Relaxed structures: C6H5NO3

In C6H5NO3 at 1 GPa, every O atom was replaced by S, Se or Te. Each began in the structure of C6H5NO3, and the atoms and the lattice relaxed at 1 GPa within its symmetry.

C6H5NO3 (P21/m), at 1 GPa, relaxed in r2SCAN+D3(BJ):
{"group": "P2_1/m", "cell": {"a": 6.679, "b": 5.715, "c": 7.692, "beta": 112.64}, "sites": [["C", "2e", 0.0177, 0.25, 0.3915], ["C", "2e", 0.0376, 0.25, 0.0896], ["C", "2e", 0.0874, 0.75, 0.8026], ["C", "2e", 0.2415, 0.25, 0.4755], ["C", "2e", 0.2605, 0.25, 0.1754], ["C", "2e", 0.3534, 0.25, 0.685], ["H", "2e", 0.0336, 0.75, 0.0622], ["H", "2e", 0.0705, 0.75, 0.517], ["H", "2e", 0.2621, 0.75, 0.8686], ["H", "2e", 0.3659, 0.25, 0.099], ["H", "2e", 0.393, 0.75, 0.3651], ["N", "2e", 0.3594, 0.25, 0.3644], ["O", "2e", 0.2491, 0.25, 0.7841], ["O", "2e", 0.4266, 0.75, 0.5612], ["O", "2e", 0.433, 0.75, 0.2469]]}

C6H5NS3 (P21/m), at 1 GPa, relaxed in r2SCAN+D3(BJ):
{"group": "P2_1/m", "cell": {"a": 7.312, "b": 6.29, "c": 8.474, "beta": 113.01}, "sites": [["C", "2e", 0.032, 0.25, 0.4189], ["C", "2e", 0.0417, 0.25, 0.1432], ["C", "2e", 0.0692, 0.75, 0.7564], ["C", "2e", 0.2385, 0.25, 0.5003], ["C", "2e", 0.2446, 0.25, 0.2219], ["C", "2e", 0.3233, 0.25, 0.6919], ["H", "2e", 0.0256, 0.75, 0.9952], ["H", "2e", 0.0462, 0.75, 0.4965], ["H", "2e", 0.2297, 0.75, 0.8122], ["H", "2e", 0.3382, 0.25, 0.1501], ["H", "2e", 0.3698, 0.75, 0.3313], ["N", "2e", 0.3436, 0.25, 0.3955], ["S", "2e", 0.1711, 0.25, 0.7954], ["S", "2e", 0.4025, 0.75, 0.5445], ["S", "2e", 0.4282, 0.75, 0.1826]]}

C6H5NS3 (P21/m), at 1 GPa, relaxed in rVV10:
{"group": "P2_1/m", "cell": {"a": 7.335, "b": 6.291, "c": 8.494, "beta": 113.08}, "sites": [["C", "2e", 0.0317, 0.25, 0.4184], ["C", "2e", 0.0407, 0.25, 0.1414], ["C", "2e", 0.0702, 0.75, 0.7576], ["C", "2e", 0.2393, 0.25, 0.5004], ["C", "2e", 0.2444, 0.25, 0.2202], ["C", "2e", 0.3242, 0.25, 0.6922], ["H", "2e", 0.0274, 0.75, 0.9978], ["H", "2e", 0.0472, 0.75, 0.497], ["H", "2e", 0.2314, 0.75, 0.8134], ["H", "2e", 0.3375, 0.25, 0.1474], ["H", "2e", 0.3632, 0.75, 0.3221], ["N", "2e", 0.3447, 0.25, 0.3947], ["S", "2e", 0.1722, 0.25, 0.7972], ["S", "2e", 0.3991, 0.75, 0.5453], ["S", "2e", 0.4258, 0.75, 0.1789]]}

C6H5NSe3 (P21/m), at 1 GPa, relaxed in r2SCAN+D3(BJ):
{"group": "P2_1/m", "cell": {"a": 7.723, "b": 6.664, "c": 8.836, "beta": 112.14}, "sites": [["C", "2e", 0.0436, 0.75, 0.8867], ["C", "2e", 0.1111, 0.75, 0.7613], ["C", "2e", 0.1478, 0.25, 0.1552], ["C", "2e", 0.1846, 0.25, 0.4379], ["C", "2e", 0.2624, 0.25, 0.3186], ["C", "2e", 0.303, 0.25, 0.6116], ["H", "2e", 0.0886, 0.75, 0.338], ["H", "2e", 0.1403, 0.75, 0.0124], ["H", "2e", 0.2096, 0.25, 0.064], ["H", "2e", 0.2606, 0.75, 0.7901], ["H", "2e", 0.4114, 0.25, 0.3524], ["N", "2e", 0.0024, 0.75, 0.6038], ["Se", "2e", 0.2199, 0.25, 0.7772], ["Se", "2e", 0.273, 0.75, 0.4808], ["Se", "2e", 0.4367, 0.75, 0.2971]]}

C6H5NSe3 (P21/m), at 1 GPa, relaxed in rVV10:
{"group": "P2_1/m", "cell": {"a": 7.799, "b": 6.642, "c": 8.845, "beta": 112.91}, "sites": [["C", "2e", 0.0454, 0.75, 0.8909], ["C", "2e", 0.1131, 0.75, 0.7659], ["C", "2e", 0.1464, 0.25, 0.1536], ["C", "2e", 0.1841, 0.25, 0.439], ["C", "2e", 0.2612, 0.25, 0.3191], ["C", "2e", 0.3049, 0.25, 0.614], ["H", "2e", 0.0831, 0.75, 0.3341], ["H", "2e", 0.1425, 0.75, 0.0185], ["H", "2e", 0.2086, 0.25, 0.0629], ["H", "2e", 0.2631, 0.75, 0.797], ["H", "2e", 0.4106, 0.25, 0.3547], ["N", "2e", 0.004, 0.75, 0.6057], ["Se", "2e", 0.2294, 0.25, 0.7858], ["Se", "2e", 0.2658, 0.75, 0.4835], ["Se", "2e", 0.4316, 0.75, 0.2954]]}

C6H5NTe3 (P21/m), at 1 GPa, relaxed in r2SCAN+D3(BJ):
{"group": "P2_1/m", "cell": {"a": 8.085, "b": 6.062, "c": 9.146, "beta": 111.95}, "sites": [["C", "2e", 0.0045, 0.25, 0.5506], ["C", "2e", 0.0139, 0.75, 0.7153], ["C", "2e", 0.0975, 0.75, 0.6064], ["C", "2e", 0.1672, 0.25, 0.3422], ["C", "2e", 0.1951, 0.25, 0.6133], ["C", "2e", 0.2853, 0.25, 0.7805], ["H", "2e", 0.0572, 0.75, 0.3628], ["H", "2e", 0.0854, 0.75, 0.8409], ["H", "2e", 0.239, 0.25, 0.2634], ["H", "2e", 0.2418, 0.75, 0.6485], ["H", "2e", 0.3648, 0.75, 0.2182], ["N", "2e", 0.2714, 0.25, 0.4991], ["Te", "2e", 0.1459, 0.25, 0.9324], ["Te", "2e", 0.4471, 0.75, 0.0727], ["Te", "2e", 0.46, 0.75, 0.4885]]}

C6H5NTe3 (P21/m), at 1 GPa, relaxed in rVV10:
{"group": "P2_1/m", "cell": {"a": 8.13, "b": 6.138, "c": 9.212, "beta": 111.94}, "sites": [["C", "2e", 0.0025, 0.25, 0.5514], ["C", "2e", 0.0163, 0.75, 0.7146], ["C", "2e", 0.0996, 0.75, 0.6055], ["C", "2e", 0.165, 0.25, 0.3426], ["C", "2e", 0.1934, 0.25, 0.614], ["C", "2e", 0.284, 0.25, 0.7803], ["H", "2e", 0.0597, 0.75, 0.3624], ["H", "2e", 0.0884, 0.75, 0.84], ["H", "2e", 0.2365, 0.25, 0.2634], ["H", "2e", 0.2442, 0.75, 0.6477], ["H", "2e", 0.3611, 0.75, 0.2173], ["N", "2e", 0.2695, 0.25, 0.4993], ["Te", "2e", 0.1444, 0.25, 0.9345], ["Te", "2e", 0.4455, 0.75, 0.0722], ["Te", "2e", 0.4585, 0.75, 0.4897]]}
